Tetragonal ScInN2 from first principles

ScInN2 was modelled from ScAlN2 (P4mm; itself made from ScN by substitution) by replacing Al by In.

We optimised the atoms and lattice with plane-wave HSE06 in our DFT code, keeping the symmetry. For comparison we relaxed it with r2SCAN (our DFT code).

Computing times, on virtual CPUs of a shared AMD EPYC server
Method | k-points | One run
HSE06 (our DFT code) | 8×8×2 | 73 s on 2 CPUs
HSE06 (VASP) | 6×6×2 | not given
r2SCAN (our DFT code) | 8×8×2 | 38 s on 1 CPU
SCAN (VASP) | 8×8×2 | not given
LMBJ (VASP) | 8×8×2 | not given
M06-SX (VASP) | 4×4×1 | not given
One run is the wall time to compute the 12-atom cell from scratch, at fixed geometry with those k-points, plus any analysis of its bands, orbitals and charges, which differs between methods. Semilocal runs correct the energies, forces and stresses of HSE06 (VASP) for a coarse k-mesh, and a single run's time leaves them out.

For the thermal conductivity, force constants were fitted to randomly displaced supercells, with k-meshes of their own, for the phonons' Boltzmann equation with three-phonon, four-phonon and isotope scattering. The crystal is perfect, ordered and at its 0 K volume, and conduction and scattering by electrons are left out. With r2SCAN or PBEsol, half of about 90 measured crystals came within a fifth and nine in ten within a factor of 2, not counting the softest and most anharmonic, for which no value is given. Heat that tunnels between modes is added, by Wigner's formula. A random alloy can conduct several times less than an ordered one, and tens of times less if its masses differ widely.

Band gap (eV): HSE06 gives 1.45, r2SCAN gives 0.80
Formation energy (eV/atom): HSE06 gives −0.875, r2SCAN gives −1.024
Volume per atom (Å³): HSE06 gives 11.92, r2SCAN gives 12.03
Mean lattice thermal conductivity at 300 K (W/(m K)): r2SCAN gives 12.6

In HSE06 the gap is indirect; the valence edge is mainly N p; the conduction edge is mainly Sc d. Local-orbital LDA in the program CP2K disagrees on the band gap, giving 0.28 eV. LDA in the program Quantum ESPRESSO disagrees on the band gap, giving 0.28 eV.

At 0 K, PBEsol in our DFT code finds no imaginary vibration at the zone centre.

Tetragonal, P4mm (No. 99), with a = 3.228 Å, c = 13.733 Å
N 1a (0, 0, 0.1680), 1b (1/2, 1/2, 0.3379), 1a (0, 0, 0.4945), 1b (1/2, 1/2, 0.6637), 1a (0, 0, 0.8345), 1b (1/2, 1/2, 0.0014)
In 1b (1/2, 1/2, 0.1688), 1a (0, 0, 0.6641), 1b (1/2, 1/2, 0.8335)
Sc 1a (0, 0, 0.0015), 1a (0, 0, 0.3345), 1b (1/2, 1/2, 0.4977)